Computed properties of HfZr5Sn2Ge (Amm2)

This crystal was modelled from Hf6Sn2Ge (P-62m) by replacing 83.3% of the Hf by Zr in an ordered pattern.

How was it computed?
r2SCAN: meta-GGA DFT (VASP), gave the structure
PBEsol: plane-wave DFT (VASP), relaxed for itself
SevenNet-0: machine-learned potential, relaxed for itself

Computing times, on virtual CPUs of a shared Intel Xeon server
Method | k-points | One run
r2SCAN (VASP) | 5×5×8 | 2.9 min on 4 CPUs
PBEsol (VASP) | 5×5×8 | 2.8 min on 2 CPUs
TM (VASP) | 5×5×8 | 8.1 min on 16 CPUs
SevenNet-0 | n/a | under 1 s on 1 CPU
One run is the wall time to compute the 9-atom cell from scratch, at fixed geometry with those k-points, plus any analysis of its bands, orbitals and charges, which differs between methods.

The density of states is a broadened average over interpolated bands, and can be 20% or more from the value at the Fermi level itself.

Where are the atoms?
The crystal is orthorhombic (Amm2). Its primitive cell in extended XYZ format, in Å:
9
Lattice="7.684 -0.0065 0 -3.8477 6.6513 0 0 0 3.8587" pbc="T T T"
Ge 3.829 6.632 1.929
Sn 0.004 4.432 0
Sn 3.836 2.22 0
Zr -1.949 6.646 0
Zr 6.73 1.635 0
Zr 0.805 6.647 1.929
Zr 1.522 2.636 1.929
Zr 5.354 4.021 1.929
Hf 2.887 5 0

What does the calculation predict?
Property | Method and value
Formation energy (eV/atom) | r2SCAN gives −0.662, PBEsol gives −0.653, SevenNet-0 gives −0.572
Volume per atom (Å³) | r2SCAN gives 21.90, PBEsol gives 21.30, SevenNet-0 gives 22.30
Bulk modulus (GPa) | SevenNet-0 gives 103
Density of states within 0.4 eV of E_F (states/eV per atom) | r2SCAN gives 0.51, PBEsol gives 0.61

It has no band gap in r2SCAN, and the states at the Fermi level are mainly Zr d.

What is known of its stability?
At 0 K, SevenNet-0 finds no imaginary vibration in a supercell of 18 atoms. Its r2SCAN energy of mixing from Hf6Sn2Ge and Zr6Sn2Ge in the P-62m structure is −14 meV/atom.